Relaxed structures: Zr3CN2

The amount of Mo in Zr3CN2 was varied, by putting it in place of one Zr atom (site 2 of 4) in cells of 36 and 12 atoms. In each cell the atoms and the lattice relaxed.

Mo substituting for Zr (site 2 of 4) in Zr3CN2 (P-6m2), 5.56% Mo, relaxed in r2SCAN (VASP):
{"group": "P31m", "cell": {"a": 5.547, "c": 16.593}, "sites": [["C", "3c", 0, 0.3333, 0.6703], ["C", "3c", 0, 0.3337, 0.4975], ["Mo", "1a", 0, 0, 0.9182], ["N", "3c", 0, 0.3273, 0.0003], ["N", "3c", 0, 0.3286, 0.8395], ["N", "3c", 0, 0.3323, 0.3281], ["N", "3c", 0, 0.3348, 0.1644], ["Zr", "1a", 0, 0, 0.2482], ["Zr", "1a", 0, 0, 0.5837], ["Zr", "2b", "1/3", "2/3", 0.2483], ["Zr", "2b", "1/3", "2/3", 0.5831], ["Zr", "2b", "1/3", "2/3", 0.9174], ["Zr", "3c", 0, 0.6666, 0.7491], ["Zr", "3c", 0, 0.6672, 0.418], ["Zr", "3c", 0, 0.6685, 0.0837]]}

Mo substituting for Zr (site 2 of 4) in Zr3CN2 (P-6m2), 5.56% Mo, relaxed in PBEsol (VASP):
{"group": "P31m", "cell": {"a": 5.509, "c": 16.432}, "sites": [["C", "3c", 0, 0.3332, 0.3299], ["C", "3c", 0, 0.3336, 0.5022], ["Mo", "1a", 0, 0, 0.0819], ["N", "3c", 0, 0.325, 0.0003], ["N", "3c", 0, 0.3256, 0.1602], ["N", "3c", 0, 0.3325, 0.6717], ["N", "3c", 0, 0.3343, 0.8356], ["Zr", "1a", 0, 0, 0.4163], ["Zr", "1a", 0, 0, 0.7516], ["Zr", "2b", "1/3", "2/3", 0.0825], ["Zr", "2b", "1/3", "2/3", 0.4169], ["Zr", "2b", "1/3", "2/3", 0.7515], ["Zr", "3c", 0, 0.6665, 0.2505], ["Zr", "3c", 0, 0.6672, 0.5826], ["Zr", "3c", 0, 0.668, 0.9164]]}

Mo substituting for Zr (site 2 of 4) in Zr3CN2 (P-6m2), 16.7% Mo, relaxed in r2SCAN (VASP):
12
Lattice="3.1718 0 0 -1.5859 2.7469 0 0 0 16.5961" pbc="T T T"
N 0 0 0.075
Mo 0 1.831 1.37
N 0 0 2.564
Zr 1.586 0.916 4.193
C 0 0 5.444
Zr 0 1.831 6.92
C 0 0 8.332
Zr 1.586 0.916 9.646
N 0 0 11.163
Zr 0 1.831 12.498
N 0 0 13.881
Zr 1.586 0.916 15.192

Mo substituting for Zr (site 2 of 4) in Zr3CN2 (P-6m2), 16.7% Mo, relaxed in PBEsol (VASP):
12
Lattice="3.1496 0 0 -1.5748 2.7276 0 0 0 16.4329" pbc="T T T"
N 0 0 0.075
Mo 0 1.818 1.361
N 0 0 2.535
Zr 1.575 0.909 4.136
C 0 0 5.395
Zr 0 1.818 6.848
C 0 0 8.243
Zr 1.575 0.909 9.562
N 0 0 11.049
Zr 0 1.818 12.374
N 0 0 13.75
Zr 1.575 0.909 15.052
